Relaxed structures: Fe5Si7

Biaxial strain was applied to Fe5Si7 in the (001) plane. Positive strain is tensile. The atoms and the rest of the lattice relaxed, so that the only stress is the imposed one.

Fe5Si7 (I4mm), spin-polarized, relaxed in PBEsol (GPAW):
{"group": "I4mm", "cell": {"a": 7.367, "c": 5.464}, "sites": [["Fe", "2a", 0, 0, 0.0029], ["Fe", "8d", 0, 0.2414, 0.312], ["Si", "2a", 0, 0, 0.6055], ["Si", "4b", 0, 0.5, 0.0639], ["Si", "8c", 0.2165, 0.2165, 0.9875]]}

Fe5Si7 (I4mm), -1% biaxial strain in the (001) plane, spin-polarized, relaxed in PBEsol (GPAW):
{"group": "I4mm", "cell": {"a": 7.294, "c": 5.532}, "sites": [["Fe", "2a", 0, 0, 0.9998], ["Fe", "8d", 0, 0.2405, 0.3117], ["Si", "2a", 0, 0, 0.6078], ["Si", "4b", 0, 0.5, 0.0642], ["Si", "8c", 0.2164, 0.2164, 0.9879]]}

Fe5Si7 (I4mm), -1% biaxial strain in the (001) plane, spin-polarized, relaxed in r2SCAN (VASP) (doubtful):
{"group": "I4mm", "cell": {"a": 7.199, "c": 5.759}, "sites": [["Fe", "2a", 0, 0, 0.9908], ["Fe", "8d", 0, 0.2395, 0.311], ["Si", "2a", 0, 0, 0.6101], ["Si", "4b", 0, 0.5, 0.0635], ["Si", "8c", 0.2157, 0.2157, 0.9906]]}

Fe5Si7 (I4mm), -2% biaxial strain in the (001) plane, spin-polarized, relaxed in PBEsol (GPAW):
{"group": "I4mm", "cell": {"a": 7.22, "c": 5.598}, "sites": [["Fe", "2a", 0, 0, 0.9972], ["Fe", "8d", 0, 0.2398, 0.3108], ["Si", "2a", 0, 0, 0.6097], ["Si", "4b", 0, 0.5, 0.0643], ["Si", "8c", 0.2167, 0.2167, 0.9889]]}

Fe5Si7 (I4mm), -2% biaxial strain in the (001) plane, spin-polarized, relaxed in r2SCAN (VASP) (doubtful):
{"group": "I4mm", "cell": {"a": 7.126, "c": 5.805}, "sites": [["Fe", "2a", 0, 0, 0.9902], ["Fe", "8d", 0, 0.2401, 0.31], ["Si", "2a", 0, 0, 0.6113], ["Si", "4b", 0, 0.5, 0.0631], ["Si", "8c", 0.2163, 0.2163, 0.9916]]}

Fe5Si7 (I4mm), -3% biaxial strain in the (001) plane, spin-polarized, relaxed in PBEsol (GPAW):
{"group": "I4mm", "cell": {"a": 7.147, "c": 5.664}, "sites": [["Fe", "2a", 0, 0, 0.9947], ["Fe", "8d", 0, 0.2394, 0.3097], ["Si", "2a", 0, 0, 0.6113], ["Si", "4b", 0, 0.5, 0.0642], ["Si", "8c", 0.2172, 0.2172, 0.9902]]}

Fe5Si7 (I4mm), -3% biaxial strain in the (001) plane, spin-polarized, relaxed in r2SCAN (VASP) (doubtful):
{"group": "I4mm", "cell": {"a": 7.054, "c": 5.864}, "sites": [["Fe", "2a", 0, 0, 0.0101], ["Fe", "8d", 0, 0.2422, 0.692], ["Si", "2a", 0, 0, 0.3879], ["Si", "4b", 0, 0.5, 0.4381], ["Si", "8c", 0.2175, 0.2175, 0.006]]}

Fe5Si7 (I4mm), -3% biaxial strain in the (001) plane, other dimensions held, spin-polarized, relaxed in PBEsol (GPAW):
{"group": "I4mm", "cell": {"a": 7.147, "c": 5.464}, "sites": [["Fe", "2a", 0, 0, 0.9995], ["Fe", "8d", 0, 0.2406, 0.3113], ["Si", "2a", 0, 0, 0.6094], ["Si", "4b", 0, 0.5, 0.0651], ["Si", "8c", 0.2169, 0.2169, 0.9874]]}

Fe5Si7 (I4mm), -3% biaxial strain in the (001) plane, other dimensions held, spin-polarized, relaxed in r2SCAN (VASP) (doubtful):
{"group": "I4mm", "cell": {"a": 7.054, "c": 5.712}, "sites": [["Fe", "2a", 0, 0, 0.9906], ["Fe", "8d", 0, 0.24, 0.3098], ["Si", "2a", 0, 0, 0.6115], ["Si", "4b", 0, 0.5, 0.0635], ["Si", "8c", 0.2168, 0.2168, 0.9915]]}
